Relaxed structures: Ca2LaBiO6

In Ca2LaBiO6, every Ca atom was replaced by Zn or Ba. Each began in the structure of Ca2LaBiO6, and the atoms and the lattice relaxed within its symmetry.

Ca2LaBiO6 (R-3), relaxed in PBEsol (VASP):
{"group": "R-3", "cell": {"a": 5.988, "c": 14.764}, "sites": [["Bi", "3b", 0, 0, 0.5], ["Ca", "6c", 0, 0, 0.2842], ["La", "3a", 0, 0, 0], ["O", "18f", 0.0241, 0.2916, 0.5882]]}

Ca2LaBiO6 (R-3), relaxed in r2SCAN (VASP):
{"group": "R-3", "cell": {"a": 6.022, "c": 14.774}, "sites": [["Bi", "3b", 0, 0, 0.5], ["Ca", "6c", 0, 0, 0.2834], ["La", "3a", 0, 0, 0], ["O", "18f", 0.0242, 0.2903, 0.5875]]}

Ca2LaBiO6 (R-3), relaxed in TM (VASP):
{"group": "R-3", "cell": {"a": 6.039, "c": 14.719}, "sites": [["Bi", "3b", 0, 0, 0.5], ["Ca", "6c", 0, 0, 0.2818], ["La", "3a", 0, 0, 0], ["O", "18f", 0.0251, 0.7333, 0.5879]]}

Zn2LaBiO6 (R-3), relaxed in r2SCAN (VASP):
{"group": "R-3", "cell": {"a": 5.43, "c": 16.798}, "sites": [["Bi", "3b", 0, 0, 0.5], ["La", "3a", 0, 0, 0], ["O", "18f", 0.0023, 0.3475, 0.7659], ["Zn", "6c", 0, 0, 0.1948]]}

Ba2LaBiO6 (R-3), relaxed in TM (VASP):
{"group": "R-3", "cell": {"a": 6.269, "c": 15.03}, "sites": [["Ba", "6c", 0, 0, 0.253], ["Bi", "3b", 0, 0, 0.5], ["La", "3a", 0, 0, 0], ["O", "18f", 0.0217, 0.5765, 0.2476]]}

Ba2LaBiO6 (R-3), relaxed in HSE06 (VASP):
{"group": "R-3", "cell": {"a": 6.239, "c": 15.028}, "sites": [["Ba", "6c", 0, 0, 0.2537], ["Bi", "3b", 0, 0, 0.5], ["La", "3a", 0, 0, 0], ["O", "18f", 0.0244, 0.5781, 0.247]]}
